Relaxed structures: LiRuGa2

In LiRuGa2, every Ga atom was replaced by Zn, Cd or In. Each began in the structure of LiRuGa2, and the atoms and the lattice relaxed within its symmetry.

LiRuIn2 (Fm-3m), relaxed in PBE (VASP):
{"group": "Fm-3m", "cell": {"a": 6.522}, "sites": [["In", "8c", 0.25, 0.25, 0.25], ["Li", "4b", 0, 0, 0.5], ["Ru", "4a", 0, 0, 0]]}

LiRuCd2 (Fm-3m), held on the lattice of LiRuGa2, relaxed in PBE (VASP):
{"group": "Fm-3m", "cell": {"a": 6.068}, "sites": [["Cd", "8c", 0.25, 0.25, 0.25], ["Li", "4b", 0, 0, 0.5], ["Ru", "4a", 0, 0, 0]]}
